Relaxed structures: KNiF3

In KNiF3, every Ni atom was replaced by Mg, Fe or Co. Each began in the structure of KNiF3, and the atoms and the lattice relaxed within its symmetry.

KNiF3 (Pm-3m), spin-polarized, relaxed in LDA (CP2K):
{"group": "Pm-3m", "cell": {"a": 3.888}, "sites": [["F", "3d", 0, 0, 0.5], ["K", "1b", 0.5, 0.5, 0.5], ["Ni", "1a", 0, 0, 0]]}

KFeF3 (Pm-3m), spin-polarized, not the ground state, relaxed in PBE (Quantum ESPRESSO):
{"group": "Pm-3m", "cell": {"a": 4.159}, "sites": [["F", "3d", 0, 0, 0.5], ["Fe", "1a", 0, 0, 0], ["K", "1b", 0.5, 0.5, 0.5]]}

KFeF3 (Pm-3m), spin-polarized, not the ground state, relaxed in LDA (CP2K):
{"group": "Pm-3m", "cell": {"a": 4.009}, "sites": [["F", "3d", 0, 0, 0.5], ["Fe", "1a", 0, 0, 0], ["K", "1b", 0.5, 0.5, 0.5]]}

KCoF3 (Pm-3m), spin-polarized, not the ground state, relaxed in LDA (CP2K):
{"group": "Pm-3m", "cell": {"a": 3.95}, "sites": [["Co", "1a", 0, 0, 0], ["F", "3d", 0, 0, 0.5], ["K", "1b", 0.5, 0.5, 0.5]]}
